Relaxed structures: ZrTa2WC4

Films of ZrTa2WC4 with (100) faces were cut to different thicknesses. Each has the bulk's composition, and bare surfaces. The in-plane lattice was held at the bulk's, and all atoms relaxed.

ZrTa2WC4 (I-4m2), relaxed in r2SCAN:
{"group": "I-4m2", "cell": {"a": 4.494, "c": 8.954}, "sites": [["C", "4e", 0, 0, 0.2517], ["C", "4f", 0, 0.5, 0.0037], ["Ta", "2b", 0, 0, 0.5], ["Ta", "2c", 0, 0.5, 0.25], ["W", "2a", 0, 0, 0], ["Zr", "2d", 0, 0.5, 0.75]]}

ZrTa2WC4 (I-4m2), relaxed in PBEsol:
{"group": "I-4m2", "cell": {"a": 4.467, "c": 8.901}, "sites": [["C", "4e", 0, 0, 0.2507], ["C", "4f", 0, 0.5, 0.0034], ["Ta", "2b", 0, 0, 0.5], ["Ta", "2c", 0, 0.5, 0.25], ["W", "2a", 0, 0, 0], ["Zr", "2d", 0, 0.5, 0.75]]}

The (100) surface of ZrTa2WC4 (I-4m2), 4.5 Å film, relaxed in r2SCAN:
16
Lattice="8.9536 0 0 0 4.4942 0 0 0 15.2336" pbc="T T F"
Zr 2.262 0 6.348
C 8.913 0 6.419
C 4.527 0 6.498
C 2.247 2.247 6.532
C 6.694 2.247 6.556
Ta 8.856 2.247 6.612
Ta 6.695 0 6.665
W 4.574 2.247 6.717
W 0.097 0 8.517
Ta 4.379 0 8.621
Ta 2.219 2.247 8.568
C 2.218 0 8.678
C 6.724 0 8.701
C 0.051 2.247 8.735
C 4.436 2.247 8.815
Zr 6.738 2.247 8.885

The (100) surface of ZrTa2WC4 (I-4m2), 4.5 Å film, relaxed in PBEsol:
16
Lattice="8.9008 0 0 0 4.4672 0 0 0 15.2336" pbc="T T F"
Zr 2.249 0 6.37
C 8.864 0 6.435
C 4.495 0 6.498
C 2.24 2.234 6.53
C 6.653 2.234 6.546
Ta 8.814 2.234 6.614
Ta 6.655 0 6.659
W 4.533 2.234 6.712
W 0.083 0 8.522
Ta 4.364 0 8.619
Ta 2.204 2.234 8.575
C 2.203 0 8.688
C 6.69 0 8.704
C 0.044 2.234 8.736
C 4.414 2.234 8.798
Zr 6.7 2.234 8.864

The (100) surface of ZrTa2WC4 (I-4m2), 6.7 Å film, relaxed in r2SCAN:
24
Lattice="8.9536 0 0 0 4.4942 0 0 0 17.4672" pbc="T T F"
C 4.543 0 6.437
C 8.904 0 6.386
C 6.709 2.247 6.383
Zr 2.232 0 6.458
C 2.232 2.247 6.528
Ta 8.898 2.247 6.646
Ta 6.719 0 6.663
W 4.557 2.247 6.731
W 0.11 0 8.734
C 2.234 0 8.734
Ta 4.361 0 8.734
C 6.718 0 8.734
C 0.026 2.247 8.734
Ta 2.216 2.247 8.734
C 4.429 2.247 8.734
Zr 6.715 2.247 8.734
W 4.557 2.247 10.736
Ta 6.719 0 10.805
Ta 8.898 2.247 10.821
C 2.232 2.247 10.939
Zr 2.232 0 11.009
C 4.543 0 11.03
C 8.904 0 11.081
C 6.709 2.247 11.085

The (100) surface of ZrTa2WC4 (I-4m2), 6.7 Å film, relaxed in PBEsol:
24
Lattice="8.9008 0 0 0 4.4672 0 0 0 17.4672" pbc="T T F"
C 4.509 0 6.447
C 8.856 0 6.409
C 6.666 2.234 6.393
Zr 2.222 0 6.485
C 2.227 2.234 6.526
Ta 6.678 0 6.666
W 4.511 2.234 6.73
Ta 8.856 2.234 6.654
W 0.085 0 8.734
C 2.216 0 8.734
Ta 4.357 0 8.734
C 6.68 0 8.734
C 0.027 2.234 8.734
Ta 2.21 2.234 8.734
C 4.408 2.234 8.734
Zr 6.678 2.234 8.734
W 4.511 2.234 10.737
Ta 6.678 0 10.801
Ta 8.856 2.234 10.813
C 2.227 2.234 10.942
Zr 2.222 0 10.982
C 4.509 0 11.02
C 8.856 0 11.059
C 6.666 2.234 11.074

The (100) surface of ZrTa2WC4 (I-4m2), 8.9 Å film, relaxed in r2SCAN:
32
Lattice="8.9536 0 0 0 4.4942 0 0 0 19.7008" pbc="T T F"
C 6.695 2.247 6.406
Zr 2.253 0 6.454
C 4.526 0 6.486
C 8.907 0 6.462
C 2.247 2.247 6.473
Ta 6.706 0 6.649
Ta 8.924 2.247 6.624
W 4.508 2.247 6.714
C 2.243 0 8.644
C 6.713 0 8.701
C 0.029 2.247 8.656
C 4.448 2.247 8.686
W 0.044 0 8.846
Ta 4.44 0 8.799
Ta 2.215 2.247 8.772
Zr 6.73 2.247 8.787
Zr 2.253 0 10.914
Ta 6.692 0 10.929
W 4.521 2.247 10.855
Ta 8.917 2.247 10.902
C 4.506 0 11.045
C 8.925 0 11.015
C 2.236 2.247 11
C 6.719 2.247 11.057
W 0.031 0 12.987
Ta 4.447 0 13.077
Ta 2.229 2.247 13.052
C 6.724 0 13.228
C 0.05 2.247 13.215
C 4.43 2.247 13.239
Zr 6.73 2.247 13.246
C 2.219 0 13.294

The (100) surface of ZrTa2WC4 (I-4m2), 8.9 Å film, relaxed in PBEsol:
32
Lattice="8.9008 0 0 0 4.4672 0 0 0 19.7008" pbc="T T F"
C 6.655 2.234 6.417
Zr 2.24 0 6.483
C 4.496 0 6.493
C 8.86 0 6.491
C 2.239 2.234 6.488
Ta 8.873 2.234 6.646
Ta 6.666 0 6.661
W 4.477 2.234 6.722
C 2.223 0 8.657
C 6.677 0 8.712
C 0.027 2.234 8.678
C 4.423 2.234 8.7
W 0.033 0 8.827
Ta 4.421 0 8.799
Ta 2.211 2.234 8.778
Zr 6.685 2.234 8.792
Zr 2.234 0 10.909
Ta 6.662 0 10.923
W 4.483 2.234 10.874
Ta 8.872 2.234 10.902
C 4.478 0 11.023
C 8.873 0 11.001
C 2.226 2.234 10.989
C 6.674 2.234 11.043
W 0.027 0 12.979
Ta 2.216 2.234 13.039
Ta 4.423 0 13.055
C 6.69 0 13.212
C 0.045 2.234 13.208
C 4.409 2.234 13.21
Zr 6.69 2.234 13.218
C 2.205 0 13.284

The (100) surface of ZrTa2WC4 (I-4m2), 11.2 Å film, relaxed in r2SCAN:
40
Lattice="8.9536 0 0 0 4.4942 0 0 0 21.9344" pbc="T T F"
Zr 2.245 0 6.412
C 4.535 0 6.438
C 8.908 0 6.394
C 6.698 2.247 6.425
C 2.236 2.247 6.507
Ta 6.709 0 6.642
Ta 8.904 2.247 6.625
W 4.541 2.247 6.715
W 0.065 0 8.692
C 2.242 0 8.654
Ta 4.413 0 8.74
C 6.707 0 8.715
C 0.03 2.247 8.715
Ta 2.225 2.247 8.685
C 4.442 2.247 8.763
Zr 6.721 2.247 8.774
Zr 2.22 0 10.967
C 4.515 0 10.967
Ta 6.742 0 10.967
C 8.92 0 10.967
Ta 0.03 2.247 10.967
C 2.218 2.247 10.967
W 4.439 2.247 10.967
C 6.743 2.247 10.967
W 0.065 0 13.242
Ta 4.413 0 13.195
C 6.707 0 13.219
C 0.03 2.247 13.219
Ta 2.225 2.247 13.25
C 4.442 2.247 13.171
Zr 6.721 2.247 13.161
C 2.242 0 13.28
W 4.541 2.247 15.219
Ta 6.709 0 15.292
Ta 8.904 2.247 15.31
C 2.236 2.247 15.427
Zr 2.245 0 15.522
C 4.535 0 15.496
C 8.908 0 15.541
C 6.698 2.247 15.509

The (100) surface of ZrTa2WC4 (I-4m2), 11.2 Å film, relaxed in PBEsol:
40
Lattice="8.9008 0 0 0 4.4672 0 0 0 21.9344" pbc="T T F"
C 8.861 0 6.44
C 6.656 2.234 6.438
Zr 2.235 0 6.459
C 4.499 0 6.464
C 2.233 2.234 6.52
Ta 6.668 0 6.657
W 4.493 2.234 6.732
Ta 8.865 2.234 6.651
W 0.04 0 8.724
C 2.223 0 8.676
C 6.674 0 8.73
C 0.029 2.234 8.733
Ta 2.214 2.234 8.722
Ta 4.409 0 8.757
C 4.42 2.234 8.774
Zr 6.683 2.234 8.778
Zr 2.213 0 10.967
C 4.482 0 10.967
Ta 6.693 0 10.967
C 8.873 0 10.967
Ta 0.021 2.234 10.967
C 2.215 2.234 10.967
W 4.424 2.234 10.967
C 6.689 2.234 10.967
W 0.04 0 13.21
Ta 4.409 0 13.177
C 6.674 0 13.205
C 0.029 2.234 13.201
Ta 2.214 2.234 13.212
C 4.42 2.234 13.16
Zr 6.683 2.234 13.157
C 2.223 0 13.259
W 4.493 2.234 15.202
Ta 6.668 0 15.277
Ta 8.865 2.234 15.284
C 2.233 2.234 15.414
Zr 2.235 0 15.475
C 4.499 0 15.47
C 8.861 0 15.495
C 6.656 2.234 15.496
